Relaxed structures: TaVMoRu

Biaxial strain was applied to TaVMoRu in the (100) plane. Positive strain is tensile. The atoms and the rest of the lattice relaxed, so that the only stress is the imposed one.

TaVMoRu (P4mm), relaxed in LDA (VASP):
{"group": "P4mm", "cell": {"a": 3.072, "c": 6.153}, "sites": [["Mo", "1b", 0.5, 0.5, 0.2661], ["Ru", "1b", 0.5, 0.5, 0.7447], ["Ta", "1a", 0, 0, 0.9998], ["V", "1a", 0, 0, 0.4954]]}

TaVMoRu (P4mm), relaxed in r2SCAN-L (VASP):
{"group": "P4mm", "cell": {"a": 3.122, "c": 6.252}, "sites": [["Mo", "1b", 0.5, 0.5, 0.2656], ["Ru", "1b", 0.5, 0.5, 0.7453], ["Ta", "1a", 0, 0, 0.9996], ["V", "1a", 0, 0, 0.4955]]}

TaVMoRu (P4mm), relaxed in r2SCAN+SOC (our DFT code):
{"group": "P4mm", "cell": {"a": 3.109, "c": 6.227}, "sites": [["Mo", "1b", 0.5, 0.5, 0.2653], ["Ru", "1b", 0.5, 0.5, 0.7458], ["Ta", "1a", 0, 0, 0.9993], ["V", "1a", 0, 0, 0.4956]]}

TaVMoRu (P4mm), +0.5% biaxial strain in the (100) plane, relaxed in r2SCAN (our DFT code):
{"group": "Pmm2", "cell": {"a": 3.1, "b": 3.125, "c": 6.258}, "sites": [["Mo", "1d", 0.5, 0.5, 0.2654], ["Ru", "1d", 0.5, 0.5, 0.7459], ["Ta", "1a", 0, 0, 0.9993], ["V", "1a", 0, 0, 0.4954]]}

TaVMoRu (P4mm), +0.5% biaxial strain in the (100) plane, relaxed in PBEsol (our DFT code):
{"group": "Pmm2", "cell": {"a": 3.08, "b": 3.106, "c": 6.219}, "sites": [["Mo", "1d", 0.5, 0.5, 0.2656], ["Ru", "1d", 0.5, 0.5, 0.7453], ["Ta", "1a", 0, 0, 0.9998], ["V", "1a", 0, 0, 0.4953]]}

TaVMoRu (P4mm), +0.5% biaxial strain in the (100) plane, relaxed in r2SCAN-L (VASP):
{"group": "Pmm2", "cell": {"a": 3.112, "b": 3.138, "c": 6.283}, "sites": [["Mo", "1d", 0.5, 0.5, 0.2656], ["Ru", "1d", 0.5, 0.5, 0.7453], ["Ta", "1a", 0, 0, 0.9996], ["V", "1a", 0, 0, 0.4955]]}

TaVMoRu (P4mm), +0.5% biaxial strain in the (100) plane, relaxed in r2SCAN+SOC (our DFT code):
{"group": "Pmm2", "cell": {"a": 3.099, "b": 3.125, "c": 6.258}, "sites": [["Mo", "1d", 0.5, 0.5, 0.2654], ["Ru", "1d", 0.5, 0.5, 0.7459], ["Ta", "1a", 0, 0, 0.9992], ["V", "1a", 0, 0, 0.4955]]}

TaVMoRu (P4mm), +0.5% biaxial strain in the (100) plane, relaxed in HSE06 (our DFT code):
{"group": "Pmm2", "cell": {"a": 3.088, "b": 3.112, "c": 6.244}, "sites": [["Mo", "1d", 0.5, 0.5, 0.2667], ["Ru", "1d", 0.5, 0.5, 0.7451], ["Ta", "1a", 0, 0, 0.9991], ["V", "1a", 0, 0, 0.4951]]}

TaVMoRu (P4mm), +1% biaxial strain in the (100) plane, relaxed in r2SCAN (our DFT code):
{"group": "Pmm2", "cell": {"a": 3.09, "b": 3.141, "c": 6.289}, "sites": [["Mo", "1d", 0.5, 0.5, 0.2655], ["Ru", "1d", 0.5, 0.5, 0.746], ["Ta", "1a", 0, 0, 0.9992], ["V", "1a", 0, 0, 0.4954]]}

TaVMoRu (P4mm), +1% biaxial strain in the (100) plane, relaxed in PBEsol (our DFT code):
{"group": "Pmm2", "cell": {"a": 3.069, "b": 3.121, "c": 6.25}, "sites": [["Mo", "1d", 0.5, 0.5, 0.2657], ["Ru", "1d", 0.5, 0.5, 0.7454], ["Ta", "1a", 0, 0, 0.9997], ["V", "1a", 0, 0, 0.4952]]}

TaVMoRu (P4mm), +1% biaxial strain in the (100) plane, relaxed in r2SCAN-L (VASP):
{"group": "Pmm2", "cell": {"a": 3.101, "b": 3.153, "c": 6.314}, "sites": [["Mo", "1d", 0.5, 0.5, 0.2657], ["Ru", "1d", 0.5, 0.5, 0.7454], ["Ta", "1a", 0, 0, 0.9995], ["V", "1a", 0, 0, 0.4954]]}

TaVMoRu (P4mm), +1% biaxial strain in the (100) plane, relaxed in r2SCAN+SOC (our DFT code):
{"group": "Pmm2", "cell": {"a": 3.09, "b": 3.14, "c": 6.289}, "sites": [["Mo", "1d", 0.5, 0.5, 0.2654], ["Ru", "1d", 0.5, 0.5, 0.746], ["Ta", "1a", 0, 0, 0.9991], ["V", "1a", 0, 0, 0.4955]]}

TaVMoRu (P4mm), +1% biaxial strain in the (100) plane, relaxed in HSE06 (our DFT code):
{"group": "Pmm2", "cell": {"a": 3.08, "b": 3.128, "c": 6.275}, "sites": [["Mo", "1d", 0.5, 0.5, 0.2668], ["Ru", "1d", 0.5, 0.5, 0.7453], ["Ta", "1a", 0, 0, 0.999], ["V", "1a", 0, 0, 0.495]]}

TaVMoRu (P4mm), +1.5% biaxial strain in the (100) plane, relaxed in r2SCAN (our DFT code):
{"group": "Pmm2", "cell": {"a": 3.081, "b": 3.156, "c": 6.32}, "sites": [["Mo", "1d", 0.5, 0.5, 0.2656], ["Ru", "1d", 0.5, 0.5, 0.746], ["Ta", "1a", 0, 0, 0.9991], ["V", "1a", 0, 0, 0.4953]]}

TaVMoRu (P4mm), +1.5% biaxial strain in the (100) plane, relaxed in PBEsol (our DFT code):
{"group": "Pmm2", "cell": {"a": 3.059, "b": 3.137, "c": 6.281}, "sites": [["Mo", "1d", 0.5, 0.5, 0.2658], ["Ru", "1d", 0.5, 0.5, 0.7454], ["Ta", "1a", 0, 0, 0.9997], ["V", "1a", 0, 0, 0.4952]]}

TaVMoRu (P4mm), +1.5% biaxial strain in the (100) plane, relaxed in LDA (VASP):
{"group": "Pmm2", "cell": {"a": 3.041, "b": 3.118, "c": 6.245}, "sites": [["Mo", "1d", 0.5, 0.5, 0.2664], ["Ru", "1d", 0.5, 0.5, 0.7447], ["Ta", "1a", 0, 0, 0.9997], ["V", "1a", 0, 0, 0.4952]]}

TaVMoRu (P4mm), +1.5% biaxial strain in the (100) plane, relaxed in r2SCAN-L (VASP):
{"group": "Pmm2", "cell": {"a": 3.091, "b": 3.169, "c": 6.346}, "sites": [["Mo", "1d", 0.5, 0.5, 0.2657], ["Ru", "1d", 0.5, 0.5, 0.7454], ["Ta", "1a", 0, 0, 0.9994], ["V", "1a", 0, 0, 0.4954]]}

TaVMoRu (P4mm), +1.5% biaxial strain in the (100) plane, relaxed in r2SCAN+SOC (our DFT code):
{"group": "Pmm2", "cell": {"a": 3.08, "b": 3.156, "c": 6.32}, "sites": [["Mo", "1d", 0.5, 0.5, 0.2655], ["Ru", "1d", 0.5, 0.5, 0.7461], ["Ta", "1a", 0, 0, 0.999], ["V", "1a", 0, 0, 0.4954]]}

TaVMoRu (P4mm), +1.5% biaxial strain in the (100) plane, relaxed in HSE06 (our DFT code):
{"group": "Pmm2", "cell": {"a": 3.072, "b": 3.143, "c": 6.306}, "sites": [["Mo", "1d", 0.5, 0.5, 0.2669], ["Ru", "1d", 0.5, 0.5, 0.7454], ["Ta", "1a", 0, 0, 0.9988], ["V", "1a", 0, 0, 0.4949]]}

TaVMoRu (P4mm), +1.5% biaxial strain in the (100) plane, other dimensions held, relaxed in r2SCAN (our DFT code):
{"group": "Pmm2", "cell": {"a": 3.109, "b": 3.156, "c": 6.32}, "sites": [["Mo", "1d", 0.5, 0.5, 0.2654], ["Ru", "1d", 0.5, 0.5, 0.7466], ["Ta", "1a", 0, 0, 0.999], ["V", "1a", 0, 0, 0.4951]]}

TaVMoRu (P4mm), +1.5% biaxial strain in the (100) plane, other dimensions held, relaxed in PBEsol (our DFT code):
{"group": "Pmm2", "cell": {"a": 3.091, "b": 3.137, "c": 6.281}, "sites": [["Mo", "1d", 0.5, 0.5, 0.2655], ["Ru", "1d", 0.5, 0.5, 0.746], ["Ta", "1a", 0, 0, 0.9995], ["V", "1a", 0, 0, 0.4949]]}

TaVMoRu (P4mm), +1.5% biaxial strain in the (100) plane, other dimensions held, relaxed in r2SCAN-L (VASP):
{"group": "Pmm2", "cell": {"a": 3.122, "b": 3.169, "c": 6.346}, "sites": [["Mo", "1d", 0.5, 0.5, 0.2655], ["Ru", "1d", 0.5, 0.5, 0.746], ["Ta", "1a", 0, 0, 0.9994], ["V", "1a", 0, 0, 0.4951]]}

TaVMoRu (P4mm), +1.5% biaxial strain in the (100) plane, other dimensions held, relaxed in r2SCAN+SOC (our DFT code):
{"group": "Pmm2", "cell": {"a": 3.109, "b": 3.156, "c": 6.32}, "sites": [["Mo", "1d", 0.5, 0.5, 0.2653], ["Ru", "1d", 0.5, 0.5, 0.7466], ["Ta", "1a", 0, 0, 0.9989], ["V", "1a", 0, 0, 0.4952]]}

TaVMoRu (P4mm), +1.5% biaxial strain in the (100) plane, other dimensions held, relaxed in HSE06 (our DFT code):
{"group": "Pmm2", "cell": {"a": 3.097, "b": 3.143, "c": 6.306}, "sites": [["Mo", "1d", 0.5, 0.5, 0.2667], ["Ru", "1d", 0.5, 0.5, 0.7458], ["Ta", "1a", 0, 0, 0.9988], ["V", "1a", 0, 0, 0.4947]]}
